Relaxed structures: HfZrTi2C2N2

In HfZrTi2C2N2, every Ti atom was replaced by V or W. Each began in the structure of HfZrTi2C2N2, and the atoms and the lattice relaxed within its symmetry.

HfZrTi2C2N2 (C2/m), relaxed in HSE06:
{"group": "C2/m", "cell": {"a": 20.581, "b": 3.148, "c": 5.453, "beta": 95.04}, "sites": [["C", "4i", 0.1815, 0.5, 0.0509], ["C", "4i", 0.1835, 0, 0.5711], ["Hf", "4i", 0.2492, 0, 0.2488], ["N", "4i", 0.0563, 0, 0.1762], ["N", "4i", 0.057, 0.5, 0.6932], ["Ti", "2b", 0, 0.5, 0], ["Ti", "2c", 0, 0, 0.5], ["Ti", "4i", 0.1243, 0, 0.8732], ["Zr", "4i", 0.12, 0.5, 0.3755]]}

HfZrV2C2N2 (C2/m), spin-polarized, unstable to distortion according to a learned potential, relaxed in PBEsol (doubtful):
{"group": "C2/m", "cell": {"a": 20.199, "b": 3.097, "c": 5.353, "beta": 95.12}, "sites": [["C", "4i", 0.1799, 0, 0.5445], ["C", "4i", 0.1822, 0.5, 0.0747], ["Hf", "4i", 0.2474, 0.5, 0.7479], ["N", "4i", 0.0548, 0.5, 0.6702], ["N", "4i", 0.0564, 0, 0.1987], ["V", "2b", 0, 0.5, 0], ["V", "2c", 0, 0, 0.5], ["V", "4i", 0.1252, 0.5, 0.3657], ["Zr", "4i", 0.1153, 0, 0.8732]]}

HfZrW2C2N2 (C2/m), unstable to distortion according to a learned potential, relaxed in PBEsol:
{"group": "C2/m", "cell": {"a": 20.74, "b": 3.142, "c": 5.466, "beta": 94.5}, "sites": [["C", "4i", 0.1824, 0.5, 0.0527], ["C", "4i", 0.1836, 0, 0.5695], ["Hf", "4i", 0.2467, 0, 0.2494], ["N", "4i", 0.0575, 0, 0.1665], ["N", "4i", 0.0582, 0.5, 0.7046], ["W", "2b", 0, 0.5, 0], ["W", "2c", 0, 0, 0.5], ["W", "4i", 0.132, 0, 0.873], ["Zr", "4i", 0.1159, 0.5, 0.3769]]}

HfZrW2C2N2 (C2/m), unstable to distortion according to a learned potential, relaxed in HSE06:
{"group": "C2/m", "cell": {"a": 20.787, "b": 3.144, "c": 5.489, "beta": 94.3}, "sites": [["C", "4i", 0.1821, 0.5, 0.0544], ["C", "4i", 0.1828, 0, 0.5695], ["Hf", "4i", 0.2462, 0, 0.249], ["N", "4i", 0.0579, 0, 0.1627], ["N", "4i", 0.0586, 0.5, 0.7109], ["W", "2b", 0, 0.5, 0], ["W", "2c", 0, 0, 0.5], ["W", "4i", 0.1332, 0, 0.8735], ["Zr", "4i", 0.1141, 0.5, 0.378]]}

HfZrW2C2N2 (C2/m), held on the lattice of HfZrTi2C2N2, relaxed in r2SCAN:
{"group": "C2/m", "cell": {"a": 20.661, "b": 3.163, "c": 5.474, "beta": 95.05}, "sites": [["C", "4i", 0.1821, 0.5, 0.053], ["C", "4i", 0.1835, 0, 0.5679], ["Hf", "4i", 0.2466, 0, 0.2494], ["N", "4i", 0.0577, 0, 0.1636], ["N", "4i", 0.0586, 0.5, 0.7096], ["W", "2b", 0, 0.5, 0], ["W", "2c", 0, 0, 0.5], ["W", "4i", 0.133, 0, 0.8706], ["Zr", "4i", 0.115, 0.5, 0.377]]}

HfZrW2C2N2 (C2/m), held on the lattice of HfZrTi2C2N2, relaxed in PBEsol:
{"group": "C2/m", "cell": {"a": 20.5, "b": 3.14, "c": 5.436, "beta": 95.05}, "sites": [["C", "4i", 0.1822, 0.5, 0.0519], ["C", "4i", 0.1837, 0, 0.5685], ["Hf", "4i", 0.2469, 0, 0.2493], ["N", "4i", 0.0575, 0, 0.1675], ["N", "4i", 0.0582, 0.5, 0.7036], ["W", "2b", 0, 0.5, 0], ["W", "2c", 0, 0, 0.5], ["W", "4i", 0.1308, 0, 0.8705], ["Zr", "4i", 0.1163, 0.5, 0.376]]}

HfZrW2C2N2 (C2/m), held on the lattice of HfZrTi2C2N2, relaxed in HSE06:
{"group": "C2/m", "cell": {"a": 20.58, "b": 3.148, "c": 5.454, "beta": 95.04}, "sites": [["C", "4i", 0.1818, 0.5, 0.0532], ["C", "4i", 0.183, 0, 0.5678], ["Hf", "4i", 0.2465, 0, 0.2491], ["N", "4i", 0.0579, 0, 0.1631], ["N", "4i", 0.0587, 0.5, 0.7103], ["W", "2b", 0, 0.5, 0], ["W", "2c", 0, 0, 0.5], ["W", "4i", 0.1324, 0, 0.87], ["Zr", "4i", 0.1145, 0.5, 0.3761]]}
